Relaxed structures: MoFeIr6

In MoFeIr6, one Mo atom in 4 was replaced by Nb or W. All runs used one cell of 32 atoms, in which the atoms and the lattice relaxed.

MoFeIr6 (P4/mmm), spin-polarized, not the ground state, relaxed in r2SCAN:
{"group": "P4/mmm", "cell": {"a": 3.843, "c": 7.664}, "sites": [["Fe", "1b", 0, 0, 0.5], ["Ir", "1c", 0.5, 0.5, 0], ["Ir", "1d", 0.5, 0.5, 0.5], ["Ir", "4i", 0, 0.5, 0.2488], ["Mo", "1a", 0, 0, 0]]}

MoFeIr6 (P4/mmm), spin-polarized, not the ground state, relaxed in PBEsol:
{"group": "P4/mmm", "cell": {"a": 3.818, "c": 7.619}, "sites": [["Fe", "1b", 0, 0, 0.5], ["Ir", "1c", 0.5, 0.5, 0], ["Ir", "1d", 0.5, 0.5, 0.5], ["Ir", "4i", 0, 0.5, 0.2502], ["Mo", "1a", 0, 0, 0]]}

Nb substituting for Mo in MoFeIr6 (P4/mmm), 1 in 4, spin-polarized, not the ground state, relaxed in r2SCAN:
{"group": "I4/mmm", "cell": {"a": 7.699, "c": 15.339}, "sites": [["Fe", "4d", 0, 0.5, 0.25], ["Fe", "4e", 0, 0, 0.2493], ["Ir", "8f", 0.25, 0.25, 0.25], ["Ir", "8h", 0.2479, 0.2479, 0.5], ["Ir", "16n", 0, 0.2498, 0.3755], ["Ir", "16n", 0, 0.2523, 0.1253], ["Mo", "2b", 0, 0, 0.5], ["Mo", "4c", 0, 0.5, 0], ["Nb", "2a", 0, 0, 0]]}

Nb substituting for Mo in MoFeIr6 (P4/mmm), 1 in 4, spin-polarized, not the ground state, relaxed in PBEsol:
{"group": "I4/mmm", "cell": {"a": 7.648, "c": 15.249}, "sites": [["Fe", "4d", 0, 0.5, 0.25], ["Fe", "4e", 0, 0, 0.2493], ["Ir", "8f", 0.25, 0.25, 0.25], ["Ir", "8h", 0.248, 0.248, 0.5], ["Ir", "16n", 0, 0.2499, 0.3748], ["Ir", "16n", 0, 0.2521, 0.1259], ["Mo", "2b", 0, 0, 0.5], ["Mo", "4c", 0, 0.5, 0], ["Nb", "2a", 0, 0, 0]]}

W substituting for Mo in MoFeIr6 (P4/mmm), 1 in 4, spin-polarized, not the ground state, relaxed in r2SCAN:
{"group": "I4/mmm", "cell": {"a": 7.69, "c": 15.327}, "sites": [["Fe", "4d", 0, 0.5, 0.25], ["Fe", "4e", 0, 0, 0.2502], ["Ir", "8f", 0.25, 0.25, 0.25], ["Ir", "8h", 0.2498, 0.2498, 0.5], ["Ir", "16n", 0, 0.25, 0.1243], ["Ir", "16n", 0, 0.2501, 0.3756], ["Mo", "2b", 0, 0, 0.5], ["Mo", "4c", 0, 0.5, 0], ["W", "2a", 0, 0, 0]]}

W substituting for Mo in MoFeIr6 (P4/mmm), 1 in 4, spin-polarized, not the ground state, relaxed in PBEsol:
{"group": "I4/mmm", "cell": {"a": 7.641, "c": 15.236}, "sites": [["Fe", "4d", 0, 0.5, 0.25], ["Fe", "4e", 0, 0, 0.2502], ["Ir", "8f", 0.25, 0.25, 0.25], ["Ir", "8h", 0.2497, 0.2497, 0.5], ["Ir", "16n", 0, 0.2501, 0.3749], ["Ir", "16n", 0, 0.2502, 0.1251], ["Mo", "2b", 0, 0, 0.5], ["Mo", "4c", 0, 0.5, 0], ["W", "2a", 0, 0, 0]]}
